Computed properties of W2VSnS8 (Imm2)

W2VSnS8 was modelled from W2VReS8 (Imm2; itself made from WS2 by substitution) by replacing Re by Sn.

VASP relaxed the cell in rev-vdW-DF2, with PBE PAW potentials (S, V_sv, Sn_d, W_sv), a 500 eV cutoff, Gaussian smearing of 0.1 eV. That geometry also served for r2SCAN (VASP).

Computing times, on virtual CPUs of a shared Intel Xeon server
Method | k-points | One run
rev-vdW-DF2 (VASP) | 9×9×9 | 5.2 min on 16 CPUs
r2SCAN (VASP) | 9×9×9 | 28 min on 8 CPUs
One run is the wall time to compute the 12-atom cell from scratch, at fixed geometry with those k-points, plus any analysis of its bands, orbitals and charges, which differs between methods.

The formation energy's elemental references include the S8 molecule. The density of states is a broadened average over interpolated bands, and can be 20% or more from the value at the Fermi level itself. The spins were started parallel, and another order may lie lower.

The crystal is orthorhombic (Imm2). Its primitive cell in POSCAR format:
W2VSnS8
1.0
-3.2617 0 0
0 0 -5.7211
1.6308 -12.1796 -2.8606
S V W Sn
8 1 2 1
Direct
0.6867 0.6476 0.3734
0.934 0.7051 0.8681
0.813 0.52 0.6259
0.066 0.5731 0.1319
0.187 0.146 0.3741
0.4368 0.2561 0.8735
0.3133 0.0211 0.6266
0.5632 0.1296 0.1265
0 0.3321 0
0.2498 0.4166 0.4996
0.7502 0.9162 0.5004
0.5 0.8365 0

Property | Method and value
Formation energy (eV/atom) | rev-vdW-DF2 gives −0.697
Spin moment per atom (μB) | rev-vdW-DF2 gives 0.09, r2SCAN gives 0.11
Volume per atom (Å³) | rev-vdW-DF2 gives 18.94
Density of states within 0.4 eV of E_F (states/eV per atom) | rev-vdW-DF2 gives 0.28, r2SCAN gives 0.21

It has no band gap in rev-vdW-DF2, and the states at the Fermi level are mainly V d and S p.